Crystal record: Cu2MnO2F (P-1)

The starting structure is that of Li2MnO2F (P-1), with Li replaced by Cu.

Method
VASP relaxed the atoms and the lattice in PBE+U, with PBE PAW potentials (O, F, Mn_pv, Cu), a 520 eV cutoff, Gaussian smearing of 0.05 eV, U = 3.9 eV on Mn d and 9×8×2 k-points along the computed cell's own vectors. r2SCAN was run once at that geometry, with no U, from the same starting spins. The spins are collinear and spin–orbit coupling is left out, so no moment has an orbital part. An atom's moment is the part within a sphere round it, so the atoms' moments needn't add up to the cell's. In a test, such moments on V to Ni lay typically 0.2 to 0.4 μB from measured ordered moments. In a test, a search of spin orders like the one below ended with antiparallel spins for three in four known antiferromagnets, and with parallel ones for seven in eight ferromagnets.

Computing times, on virtual CPUs of a shared Intel Xeon server
Method | k-points | Work | Runs | Total CPU time
PBE+U (VASP) | 9×8×2 | 1 cell of 12 atoms, relaxed | 7 | 25 h
r2SCAN (VASP) | 9×8×2 | 1 cell of 12 atoms, fixed geometry | 1 | 14 h
A total includes any relaxation, mostly from another method's geometry, and further runs for band edges, spin states, other properties or references, whose cells and meshes can differ.

The atoms moved far, or the cell changed much in shape, as it relaxed. So its bonds may not be those of the starting structure. The relaxed crystal lies within 0.1 Å of the higher symmetry C2/m. In a test of crystals so near a higher symmetry, about one in twenty had stopped over 1 meV per atom short of its minimum. In a metal, r2SCAN tends to overstate moments. The PBE+U formation energy is against the pure elements, each relaxed by the same method but with no U on Mn. It includes the fitted corrections of Wang et al. (2021) that the Materials Project uses: −0.687 eV for each O, −0.462 eV for each F and −1.668 eV for each Mn. In a test on known compounds, such values lay typically 0.05 eV per atom from measured enthalpies, and over 0.18 in one case of ten. It doesn't show whether the crystal is stable against other compounds.

Structure
The crystal is triclinic, P-1 (No. 2), with a = 3.009 Å, b = 3.247 Å, c = 16.783 Å, α = 89.5°, β = 89.9°, γ = 62.4°. These and the sites are of the conventional cell, and the computed one has 12 atoms.

Element | Site | Position | Spin moment in PBE+U (μB) | Spin moment in r2SCAN (μB)
O | 2i | 0.0426, 0.9160, 0.4192 | −0.09 | −0.03
O | 2i | 0.4137, 0.1771, 0.2752 | −0.07 | −0.02
F | 2i | 0.4926, 0.0133, 0.8891 | −0.02 | −0.01
Mn | 2i | 0.2714, 0.4544, 0.6517 | 4.50 | 4.35
Cu | 1d | 1/2, 0, 0 | −0.01 | 0.00
Cu | 1f | 1/2, 0, 1/2 | −0.42 | −0.42
Cu | 2i | 0.9562, 0.0916, 0.2000 | −0.29 | −0.27

Results
Net spin moment of the 12-atom cell: PBE+U gives 8.00 μB, r2SCAN gives 8.00 μB
Formation energy: PBE+U gives −1.345 eV/atom
Volume: PBE+U gives 12.11 Å³ per atom

In PBE+U the state given has antiparallel spins that don't cancel, and no gap or one of under 0.1 eV. Its spins started with sizes of 5 μB on Mn and 1 μB on Cu. The crystal was first relaxed from a start with parallel spins, and two other patterns of signs were then tried at that geometry. The first state is the one given. The nearest other had antiparallel spins that cancel, and lay within 1 meV per atom of Cu or Mn of it, above or below. So small a difference leaves the true order open. The relaxation kept the symmetry of the atoms and their starting spins. Any distortions of under 0.02 Å were then averaged out.